Computed properties of NiAg2Al3 (P4/mmm)

The starting structure is that of Ag (Fm-3m), with 1/2 of the Ag replaced by Al and 1/6 of the Ag replaced by Ni in one ordered arrangement.

We optimised the atoms and lattice with plane-wave PBE in VASP, keeping the symmetry. For comparison we relaxed it with the machine-learned potential PET-OMat-S.

Computing times, on virtual CPUs of a shared server
Method | k-points | One run
PBE (VASP) | 14×14×4 | not given
r2SCAN (GPAW) | 14×14×4 | 2.8 min on 8 CPUs
PET-OMat-S | n/a | under 1 s on 1 CPU
One run is the wall time to compute the 6-atom cell from scratch, at fixed geometry with those k-points, plus any analysis of its bands, orbitals and charges, which differs between methods.

The density of states is a broadened average over interpolated bands, and can be 20% or more from the value at the Fermi level itself. The properties listed below are for a state with no moment on Ni.

The crystal is tetragonal (P4/mmm). Its primitive cell in extended XYZ format, in Å:
6
Lattice="2.9537 0 0 0 2.9537 0 0 0 10.3828" pbc="T T T"
Al 0 0 6.578
Al 0 0 0
Al 0 0 3.805
Ni 1.477 1.477 5.191
Ag 1.477 1.477 8.492
Ag 1.477 1.477 1.891

Property | PBE | PET-OMat-S
Formation energy (eV/atom) | −0.229 | −0.232
Volume per atom (Å³) | 15.10 | 15.10
Bulk modulus (GPa) | 106 | 103
Density of states at E_F (states/eV per atom) | 0.29 | n/a
Shear modulus (GPa) | 29 | 25
Debye temperature from elasticity (K) | 288 | 268
Highest phonon at Γ (cm⁻¹) | 320 | 309

It has no band gap in PBE. The force field EAM has no result, as it relaxes the parent to another structure.

At 0 K, PBE finds no imaginary vibration at the zone centre.